Computed properties of TaVO4 (Pmc21)

This crystal was derived from VO2 (Pnma) by replacing 50% of the V by Nb in an ordered pattern, then replacing Nb by Ta.

How was it computed?
PBEsol: plane-wave DFT (our DFT code), gave the structure
MACE-MPA-0: machine-learned potential, relaxed for itself
r2SCAN: meta-GGA DFT (our DFT code), relaxed for itself

Computing times, on virtual CPUs of a shared AMD EPYC server
Method | k-points | One run
PBEsol (our DFT code) | 3×10×6 | 98 s on 1 CPU
r2SCAN (our DFT code) | 3×10×6 | 87 s on 1 CPU
r2SCAN-L (VASP) | 3×10×6 | not given
HSEsol (our DFT code) | 3×10×6 | 2.1 min on 8 CPUs
HSE06 (our DFT code) | 3×10×6 | 2.2 min on 8 CPUs
MACE-MPA-0 | n/a | under 1 s on 1 CPU
PBEsol+DMFT (w2dynamics) | 12×8×4 | not given
One run is the wall time to compute the 12-atom cell from scratch, at fixed geometry with those k-points, plus any analysis of its bands, orbitals and charges, which differs between methods. DMFT's k-points and times are for primitive cells, which can have fewer atoms, and one run covers its bands and all the iterations of its loop.

Bulk TaVO4 was computed with parallel spins. At its relaxed geometry under PBEsol, the lower of two antiparallel starts ends within 15 meV per magnetic atom, so the true order is left open.

Where are the atoms?
data_TaVO4
_symmetry_space_group_name_H-M 'Pmc21'
_symmetry_Int_Tables_number 26
_cell_length_a 3.016
_cell_length_b 4.898
_cell_length_c 9.713
_cell_angle_alpha 90
_cell_angle_beta 90
_cell_angle_gamma 90
loop_
_atom_site_label
_atom_site_fract_x
_atom_site_fract_y
_atom_site_fract_z
O1 0 0.0892 0.2724
O2 0.5 0.5921 0.2237
O3 0 0.4432 0.4679
O4 0.5 0.0324 0.5334
Ta1 0 0.1961 0.6371
V1 0.5 0.2991 0.3654

What does the calculation predict?
Property | PBEsol | MACE-MPA-0 | r2SCAN
Band gap (eV) | 0.00 | n/a | 0.75
Formation energy (eV/atom) | −2.554 | n/a | −2.834
Spin moment per atom (μB) | 0.33 | n/a | 0.33
Volume per atom (Å³) | 11.96 | 12.80 | 12.21
Bulk modulus (GPa) | 88 | 98 | 103

It has no band gap in PBEsol, and the states at the Fermi level are mainly V d. Dynamical mean-field theory (PBEsol+DMFT in w2dynamics; U = 5.8 eV and J = 0.64 eV on V d; a static U of 8 eV on O p) describes the paramagnet at 600 K. Such results depend on U and J, and a gap is typically 0.6 eV off. The paramagnet is an insulator, whose states are 84% V d just below the gap and 49% just above. It has a gap of about 1.3 eV and unscreened d moments of up to 1.9 μB.

What has been measured?
A sample of this composition has been made, with a cell that fits P42/mnm (quoted by Hiroi, 2015).

What is known of its stability?
At 0 K, PBEsol finds no imaginary vibration at the zone centre.